Computed properties of ScAl2N3 (Imm2)

This crystal was modelled from ScIn2N3 (Imm2; itself made from InN by substitution) by replacing In by Al.

The geometry is from r2SCAN (VASP, 520 eV cutoff) under symmetry constraints. Single-point runs followed with the hybrid HSE06 (VASP).

Computing times, on virtual CPUs of a shared Intel Xeon server
Method | k-points | One run
r2SCAN (VASP) | 8×8×8 | 2.1 min on 1 CPU
TASK (VASP) | 8×8×8 | 4.6 min on 1 CPU
SCAN0 (VASP) | 4×4×4 | 11 min on 1 CPU
HSE06 (VASP) | 4×4×4 | 11 min on 1 CPU
HSE06+BSE (VASP) | 9×9×9 | 20 min on 16 CPUs
One run is the wall time to compute the 6-atom cell from scratch, at fixed geometry with those k-points, plus any analysis of its bands, orbitals and charges, which differs between methods. The time of a method with +BSE in its name includes its semilocal bands and screening, but not the run whose gap it borrows.

A mobility here is the drift mobility that phonons alone allow, with no impurities, defects or alloy disorder; a Hall mobility can be 0.6 to 2 times that. It is from the Boltzmann equation at the r2SCAN geometry, with bands fitted to a separate HSE06 run and spin–orbit coupling added. The phonons and couplings are PBEsol's, as the program for them takes no meta-GGA. The phonons are adjusted to match the speeds of sound and zone-centre vibrations of r2SCAN (VASP), and PBEsol's permittivity is lowered by a rule tuned to measured ones. In tests with r2SCAN the mobility was 0.7 to 1.2 times the highest measured one for the purest crystals (Si, Ge, GaAs and InP). Across 33 crystals this ratio was typically 1.3, as it was with PBEsol, and between 0.8 and 5 in four cases out of five. A change of under about 10% can be numerical. For holes, two kinds of valley lie so close in energy that HSE06's usual error could change the mobility greatly.

data_ScAl2N3
_symmetry_space_group_name_H-M 'Imm2'
_symmetry_Int_Tables_number 44
_cell_length_a 3.191
_cell_length_b 9.699
_cell_length_c 4.527
_cell_angle_alpha 90
_cell_angle_beta 90
_cell_angle_gamma 90
loop_
_atom_site_label
_atom_site_fract_x
_atom_site_fract_y
_atom_site_fract_z
N1 0 0.1794 0.2679
N2 0 0.5 0.2102
Sc1 0 0 0.001
Al1 0 0.3298 0.0014

Band gap (eV): r2SCAN gives 2.97, HSE06 gives 3.73
Formation energy (eV/atom): r2SCAN gives −1.664
Volume per atom (Å³): r2SCAN gives 11.68
Electron mobility at 300 K (mean over directions), in cm²/(V s): r2SCAN gives 337

In r2SCAN the gap is direct; the valence edge is mainly N p; the conduction edge is mainly Sc d. SCAN0 typically makes a semiconductor's gap 0.7 eV too wide. The hybrid SCAN0 in the program VASP disagrees on the band gap, giving 4.75 eV. Excitons were added by the Bethe-Salpeter equation (HSE06+BSE, in VASP), on r2SCAN bands moved rigidly to the gap of HSE06. The equation's k-mesh and limited bands can put its refractive index 5% off, or 10% near the absorption edge. HSE06's gap is often 1 to 3 eV too narrow in a wide-gap crystal, and about 1 eV in a thin film, which puts the excitons too low by as much, and an index up to 15% too high. In HSE06+BSE, the mean refractive index at 589 nm is 2.36.

At 0 K, r2SCAN finds no imaginary vibration at the zone centre.